Na4AuHCl2 (P2/m)

Na4AuHCl2 was derived from Cs4AuHCl2 (P2/m) by replacing Cs by Na.

How was it computed?
Structure relaxed by HSE06 in our DFT code. Relaxed separately: r2SCAN (our DFT code) and the machine-learned potential MACE-MPA-0.

Computing times, on virtual CPUs of a shared AMD EPYC server
Method | k-points | One run
HSE06 (our DFT code) | 4×6×4 | 68 s on 2 CPUs
r2SCAN (our DFT code) | 4×6×4 | 37 s on 1 CPU
r2SCAN+D3(BJ)-ATM (our DFT code) | 4×6×4 | 23 s on 1 CPU
mTASK (VASP) | 4×6×4 | not given
r2SCAN0 (VASP) | 2×4×2 | not given
MACE-MPA-0 | n/a | under 1 s on 1 CPU
One run is the wall time to compute the 8-atom cell from scratch, at fixed geometry with those k-points, plus any analysis of its bands, orbitals and charges, which differs between methods.

What does the calculation predict?
Property | Method and value
Band gap (eV) | HSE06 gives 2.69, r2SCAN gives 2.58
Formation energy (eV/atom) | HSE06 gives −0.975, r2SCAN gives −1.086, MACE-MPA-0 gives −0.982
Volume per atom (Å³) | HSE06 gives 22.64, r2SCAN gives 21.97, MACE-MPA-0 gives 22.64
Bulk modulus (GPa) | MACE-MPA-0 gives 21
Harmonic-mean electron mass (m_e) | r2SCAN gives 0.303

In HSE06 the gap is direct. mTASK in the program VASP disagrees on the band gap, giving 4.35 eV. r2SCAN0 typically makes a semiconductor's gap 0.7 eV too wide. The hybrid r2SCAN0 in the program VASP disagrees on the band gap, giving 3.67 eV.

What is known of its stability?
At 0 K, HSE06 finds it unstable, with imaginary vibration at the zone centre (down to 62i cm⁻¹), though r2SCAN finds no imaginary vibration at the zone centre.

Where are the atoms?
data_Na4AuHCl2
_symmetry_space_group_name_H-M 'P2/m'
_symmetry_Int_Tables_number 10
_cell_length_a 6.958
_cell_length_b 3.95
_cell_length_c 6.966
_cell_angle_alpha 90
_cell_angle_beta 108.93
_cell_angle_gamma 90
loop_
_atom_site_label
_atom_site_fract_x
_atom_site_fract_y
_atom_site_fract_z
H1 0 0.5 0.5
Cl1 0.5 0.5 0
Cl2 0.5 0 0.5
Na1 0.2443 0 0.7319
Na2 0.2553 0.5 0.2731
Au1 0 0 0